Computed properties of Ni6TlAlN2 (P4/mmm)

The starting structure is that of Ti3TlN (Pm-3m), with Ti replaced by Ni and half of the Tl replaced by Al in one ordered arrangement.

Our DFT code relaxed the cell in PBEsol, with our DFT code's soft PAW datasets, plane waves to 420 eV, Gaussian smearing of 0.1 eV. A copy was also relaxed with the machine-learned potential PET-OMat-S, r2SCAN (our DFT code) and PBE (Quantum ESPRESSO).

Computing times, on virtual CPUs of a shared Intel Xeon (Granite Rapids) server
Method | k-points | One run
PBEsol (our DFT code) | 9×9×5 | 56 s on 1 CPU
PBE (Quantum ESPRESSO) | 9×9×5 | not given
r2SCAN (our DFT code) | 9×9×5 | 58 s on 1 CPU
PET-OMat-S | n/a | under 1 s on 1 CPU
One run is the wall time to compute the 10-atom cell from scratch, at fixed geometry with those k-points, plus any analysis of its bands, orbitals and charges, which differs between methods.

The density of states is a broadened average over interpolated bands, and can be 20% or more from the value at the Fermi level itself. The properties listed below are for a state with no moment on Ni.

Property | PBEsol | PET-OMat-S | r2SCAN | PBE
Formation energy (eV/atom) | −0.155 | −0.098 | −0.110 | −0.059
Bulk modulus (GPa) | 207 | 174 | 202 | n/a
Density of states within 0.4 eV of E_F (states/eV per atom) | 0.56 | n/a | 0.49 | 0.61
Shear modulus (GPa) | 65 | 49 | 66 | n/a

At 0 K, PBEsol finds no imaginary vibration at the zone centre.

The crystal is tetragonal (P4/mmm). Its primitive cell in extended XYZ format, in Å:
10
Lattice="3.7823 0 0 0 3.7823 0 0 0 7.6066" pbc="T T T"
N 1.891 1.891 1.897
N 1.891 1.891 5.71
Al 0 0 0
Ni 1.891 1.891 0
Ni 1.891 0 1.734
Ni 0 1.891 1.734
Ni 1.891 1.891 3.803
Ni 1.891 0 5.872
Ni 0 1.891 5.872
Tl 0 0 3.803